Computed properties of Zr5Se3S (Cm)

Zr5Se3S was built from Ti5Se4 (I4/m) by replacing 25% of the Se by S in an ordered pattern, then replacing Ti by Zr.

r2SCAN: meta-GGA DFT (VASP), gave the structure
PBEsol: plane-wave DFT (Quantum ESPRESSO), relaxed for itself
MACE-MPA-0: machine-learned potential, relaxed for itself
optPBE-vdW: plane-wave DFT (VASP), relaxed for itself

Computing times, on virtual CPUs of a shared Intel Xeon server
Method | k-points | One run
r2SCAN (VASP) | 10×10×10 | not given
PBEsol (Quantum ESPRESSO) | 10×10×10 | 8.1 min on 16 CPUs
optPBE-vdW (VASP) | 10×10×10 | not given
MACE-MPA-0 | n/a | under 1 s on 1 CPU
One run is the wall time to compute the 9-atom cell from scratch, at fixed geometry with those k-points, plus any analysis of its bands, orbitals and charges, which differs between methods.

The formation energy's elemental references include the S8 molecule. optPBE-vdW is a nonlocal van der Waals functional whose exchange was fitted to molecular dimers. The density of states is a broadened average over interpolated bands, and can be 20% or more from the value at the Fermi level itself.

data_Zr5Se3S
_symmetry_space_group_name_H-M 'Cm'
_symmetry_Int_Tables_number 8
_cell_length_a 14.675
_cell_length_b 3.636
_cell_length_c 10.226
_cell_angle_alpha 90
_cell_angle_beta 134.05
_cell_angle_gamma 90
loop_
_atom_site_label
_atom_site_fract_x
_atom_site_fract_y
_atom_site_fract_z
Zr1 0.9996 0 0.9989
Zr2 0.3691 0 0.6624
Zr3 0.6331 0 0.33
Zr4 0.3088 0 0.9432
Zr5 0.6963 0 0.0684
S1 0.2525 0 0.3105
Se1 0.7354 0 0.6789
Se2 0.0575 0 0.782
Se3 0.9477 0 0.2256

Property | r2SCAN | PBEsol | MACE-MPA-0 | optPBE-vdW
Formation energy (eV/atom) | −1.329 | −1.275 | −1.195 | −1.205
Volume per atom (Å³) | 21.79 | 21.01 | 21.95 | 22.01
Bulk modulus (GPa) | n/a | n/a | 82 | n/a
Density of states at E_F (states/eV per atom) | 0.62 | 0.65 | n/a | 0.66

It has no band gap in r2SCAN, and the states at the Fermi level are mainly Zr d.

At 0 K, MACE-MPA-0 finds no imaginary vibration in a supercell of 18 atoms.